Computed properties of In5P2As3 (C2)

The starting structure is that of InAs (F-43m), with 2/5 of the As replaced by P in one ordered arrangement.

How was it computed?
VASP relaxed the cell in r2SCAN, with PBE PAW potentials (P, As, In_d), a 520 eV cutoff, Gaussian smearing of 0.02 eV. That geometry also served for the hybrid HSE06 (VASP). A copy was also relaxed with PBEsol (Quantum ESPRESSO).

Computing times, on virtual CPUs of a shared Intel Xeon server
Method | k-points | One run
r2SCAN (VASP) | 5×5×4 | not given
r2SCAN (GPAW) | 5×5×4 | 42 min on 8 CPUs
PBEsol (Quantum ESPRESSO) | 5×5×4 | not given
rSCAN (GPAW) | 5×5×4 | 43 min on 8 CPUs
HSE06 (VASP) | 3×3×2 | not given
One run is the wall time to compute the 10-atom cell from scratch, at fixed geometry with those k-points, plus any analysis of its bands, orbitals and charges, which differs between methods.

The formation energy's elemental references include orthorhombic P.

Where are the atoms?
The crystal is monoclinic (C2). Its primitive cell in POSCAR format:
In5P2As3
1.0
6.7374 -3.0125 0.0013
6.7374 3.0125 0.0013
-6.7361 0 6.7317
P As In
2 3 5
Direct
0.9997 0.3997 0.3014
0.6003 0.0003 0.6986
0.2017 0.6018 0.1002
0.7998 0.2002 0.5
0.3982 0.7983 0.8998
0.4439 0.3442 0.5957
0.0363 0.9637 0
0.6558 0.5561 0.4043
0.2592 0.145 0.7982
0.855 0.7408 0.2018

What does the calculation predict?
Property | Method and value
Band gap (eV) | r2SCAN gives 0.45, HSE06 gives 0.77, PBEsol gives 0.00
Formation energy (eV/atom) | r2SCAN gives −0.382, PBEsol gives −0.200
Volume per atom (Å³) | r2SCAN gives 27.33, PBEsol gives 27.03
Harmonic-mean electron mass (m_e) | r2SCAN gives 0.032

In r2SCAN the gap is direct; the valence edge is mainly As p and P p; the conduction edge is mainly In s and As s.

What has been measured?
The measured band gap is 0.794 eV at 77 K (Liu et al., 2014; on samples of about this composition whose sites are disordered), while HSE06 gives 0.77 eV.

What is known of its stability?
At 0 K, the machine-learned potential PET-OMat-S+D3(BJ) finds no imaginary vibration in a supercell of 40 atoms.